Computed properties of KLiCd3O4 (Cm)

The starting structure is a calculated one, made by putting other elements into a structure from the Materials Project or the Crystallography Open Database and relaxing it with the learned potential PET-OMat.

HSE06: hybrid DFT, gave the structure
r2SCAN: meta-GGA DFT, relaxed for itself
SevenNet-0: machine-learned potential, relaxed for itself
PBEsol: plane-wave DFT, relaxed for itself

Computing times, on virtual CPUs of a shared AMD EPYC server
Method | k-points | One run
HSE06 | 8×8×8 | 2 min on 8 CPUs
PBEsol | 8×8×8 | 2.4 min on 1 CPU
r2SCAN | 8×8×8 | 3.7 min on 1 CPU
r2SCAN (second run) | 8×8×8 | 2 min on 1 CPU
HSEsol+SOC | 4×4×4 | 3.6 min on 6 CPUs
SevenNet-0 | n/a | under 1 s on 1 CPU
One run is the wall time to compute the 9-atom cell from scratch, at fixed geometry with those k-points, plus any analysis of its bands, orbitals and charges, which differs between methods. Semilocal runs correct the energies, forces and stresses of HSEsol+SOC for a coarse k-mesh, and a single run's time leaves them out.

Monoclinic, Cm (No. 8), with a = 11.853 Å, b = 3.615 Å, c = 8.636 Å, β = 132.5°
Li 2a (0.5678, 0, 0.347)
O 2a (0.7290, 0, 0.323), 2a (0.5475, 0, 0.798), 2a (0.3571, 0, 0.069), 2a (0.0977, 0, 0.468)
K 2a (0.0029, 0, 0.004)
Cd 2a (0.8230, 0, 0.179), 2a (0.3091, 0, 0.519), 2a (0.1299, 0, 0.743)

K has 6 O at 2.81 to 2.84 Å.

Property | HSE06 | r2SCAN | SevenNet-0 | PBEsol
Formation energy (eV/atom) | −1.228 | −1.388 | −1.252 | −1.246
Bulk modulus (GPa) | n/a | n/a | 60 | 73
Shear modulus (GPa) | n/a | n/a | 24 | 26

At 0 K, PBEsol finds no imaginary vibration at the zone centre.